Tetragonal BaRhCoAs2 from first principles

BaRhCoAs2 was built from SrRhCoAs2 (I-4m2) by replacing Sr by Ba.

Method
Structure relaxed by r2SCAN in our DFT code. Also run on that structure: PBEsol+SOC (VASP). Relaxed separately: the hybrid HSE06 (our DFT code) and PBEsol (our DFT code).

Computing times, on virtual CPUs of a shared AMD EPYC server
Method | k-points | One run
r2SCAN (our DFT code) | 10×10×10 | 1.8 min on 1 CPU
PBEsol (our DFT code) | 10×10×10 | 56 s on 1 CPU
PBEsol+SOC (VASP) | 10×10×10 | not given
r2SCAN+rVV10 (VASP) | 10×10×10 | not given
TASK (VASP) | 10×10×10 | not given
HSE06 (our DFT code) | 8×8×8 | 73 s on 6 CPUs
PBEsol+DMFT (w2dynamics) | 10×10×10 | not given
One run is the wall time to compute the 5-atom cell from scratch, at fixed geometry with those k-points, plus any analysis of its bands, orbitals and charges, which differs between methods. DMFT's k-points and times are for primitive cells, which can have fewer atoms, and one run covers its bands and all the iterations of its loop.

The properties listed below are for a state with no moment on Co. HSE06 tends to make a metal's bands too wide and its moments too large, so a GGA is often nearer to measurement. The density of states is a broadened average over interpolated bands, and can be 20% or more from the value at the Fermi level itself.

Structure
The crystal is tetragonal, I-4m2 (No. 119), with a = 3.950 Å, c = 13.080 Å. Its sites are Co 2c (0, 1/2, 1/4); As 4e (0, 0, 0.3524); Ba 2a (0, 0, 0); Rh 2d (1/2, 0, 1/4).

Stability
At 0 K, r2SCAN finds no imaginary vibration at the zone centre.

Properties
Property | r2SCAN | HSE06 | PBEsol | PBEsol+SOC
Formation energy (eV/atom) | −0.755 | −0.698 | −0.725 | n/a
Volume per atom (Å³) | 20.41 | 20.01 | 19.72 | n/a
Bulk modulus (GPa) | n/a | 87 | 85 | n/a
Density of states at E_F (states/eV per atom) | 0.77 | 0.39 | 0.79 | 0.85
Shear modulus (GPa) | n/a | 53 | 44 | n/a
Debye temperature from elasticity (K) | n/a | 324 | 295 | n/a
Highest phonon at Γ (cm⁻¹) | 272 | 283 | 278 | n/a

It has no band gap in r2SCAN. It has none in HSE06 either. The machine-learned potential PET-OMat-S disagrees on the shear modulus, giving 26 GPa. Dynamical mean-field theory (PBEsol+DMFT in w2dynamics; U = 7.3 eV and J = 0.88 eV on Co d; U = 4.5 eV and J = 0.67 eV on Rh d; a static U of 2 eV on As p) describes the paramagnet at 600 K. Such results depend on U and J, and some true Mott insulators stay metals. The paramagnet is a Fermi liquid. It has a mass enhancement of 1.3 and no large unscreened d moment.